Hexagonal MoCoGaC from first principles

MoCoGaC was derived from MoMnGaC (P-3m1) by replacing Mn by Cr, then replacing Cr by Co, then relaxing it anew from a structure of space group P-6m2.

Method
Our DFT code relaxed the cell in r2SCAN, with our DFT code's soft PAW datasets, plane waves to 500 eV, Gaussian smearing of 0.1 eV. A copy was also relaxed with the hybrid HSE06 (our DFT code) and PBEsol (our DFT code).

Computing times, on virtual CPUs of a shared AMD EPYC server
Method | k-points | One run
r2SCAN (our DFT code) | 16×16×3 | 72 s on 1 CPU
r2SCAN (GPAW) | 16×16×3 | not given
PBEsol (our DFT code) | 16×16×3 | 43 s on 1 CPU
r2SCAN+rVV10 (our DFT code) | 16×16×3 | 46 s on 1 CPU
HSE06 (our DFT code) | 15×15×3 | 43 s on 8 CPUs
HISS (our DFT code) | 15×15×3 | 41 s on 8 CPUs
RPA@r2SCAN (VASP) | n/a | not given
One run is the wall time to compute the 8-atom cell from scratch, at fixed geometry with those k-points, plus any analysis of its bands, orbitals and charges, which differs between methods. The RPA's time for a cell covers about twenty starts of its program, on the primitive cell and several k-meshes, which count as one run.

The properties listed below are for a state with no moment on Co. The formation energy's elemental references include diamond-cubic C.

Properties
Formation energy (eV/atom): r2SCAN gives −0.031, HSE06 gives 0.087, PBEsol gives −0.132
Volume per atom (Å³): r2SCAN gives 11.79, HSE06 gives 11.61, PBEsol gives 11.63
Bulk modulus (GPa): HSE06 gives 215, PBEsol gives 210
Shear modulus (GPa): HSE06 gives 106, PBEsol gives 98
Debye temperature from elasticity (K): HSE06 gives 518, PBEsol gives 499
Highest TO phonon at Γ (cm⁻¹): HSE06 gives 615, PBEsol gives 651

It has no band gap in r2SCAN. It has none in HSE06 or HISS either.

Stability
At 0 K, PBEsol finds no imaginary vibration at the zone centre. In r2SCAN another structure, of space group P63mc, lies 27 meV/atom lower. The RPA's numerical error is about 5 meV per atom in a crystal with a clear gap and 15 in one without, or at times three times that, so it doesn't resolve smaller differences. Its formation energies count from magnetic elements whose own energies can be 0.1 to 0.2 eV per atom off. In RPA@r2SCAN (VASP), at the r2SCAN geometry, this crystal's formation energy from the elements is −0.017 eV/atom, and another structure, of space group P-3m1, lies 24 meV/atom lower.

Structure
The crystal is hexagonal (P-6m2). Its primitive cell in extended XYZ format, in Å:
8
Lattice="2.9897 0 0 -1.4948 2.5891 0 0 0 12.1835" pbc="T T T"
C 1.495 0.863 2.708
C 1.495 0.863 9.476
Co 0 1.726 1.897
Co 0 1.726 10.287
Ga 0 0 0
Ga 0 1.726 6.092
Mo 0 0 3.951
Mo 0 0 8.233